Relaxed structures: Cu2InGaO4

In Cu2InGaO4, one Ga atom in 4 was replaced by Sn or Hg. All runs used one cell of 32 atoms, in which the atoms and the lattice relaxed.

Sn substituting for Ga in Cu2InGaO4 (P-3m1), 1 in 4, relaxed in PBE (VASP):
{"group": "P-3m1", "cell": {"a": 6.49, "c": 11.709}, "sites": [["Cu", "2d", "1/3", "2/3", 0.7569], ["Cu", "6i", 0.1736, 0.3472, 0.245], ["Ga", "3e", 0, 0.5, 0], ["In", "1b", 0, 0, 0.5], ["In", "3f", 0, 0.5, 0.5], ["O", "2d", "1/3", "2/3", 0.5977], ["O", "2d", "1/3", "2/3", 0.9168], ["O", "6i", 0.1669, 0.3339, 0.4034], ["O", "6i", 0.1725, 0.345, 0.0847], ["Sn", "1a", 0, 0, 0]]}

Hg substituting for Ga in Cu2InGaO4 (P-3m1), 1 in 4, spin-polarized, relaxed in PBE (VASP):
{"group": "P-3m1", "cell": {"a": 6.533, "c": 11.632}, "sites": [["Cu", "2d", "1/3", "2/3", 0.754], ["Cu", "6i", 0.1853, 0.3706, 0.2441], ["Ga", "3e", 0, 0.5, 0], ["Hg", "1a", 0, 0, 0], ["In", "1b", 0, 0, 0.5], ["In", "3f", 0, 0.5, 0.5], ["O", "2d", "1/3", "2/3", 0.5947], ["O", "2d", "1/3", "2/3", 0.9105], ["O", "6i", 0.1669, 0.3338, 0.4038], ["O", "6i", 0.1867, 0.3734, 0.086]]}
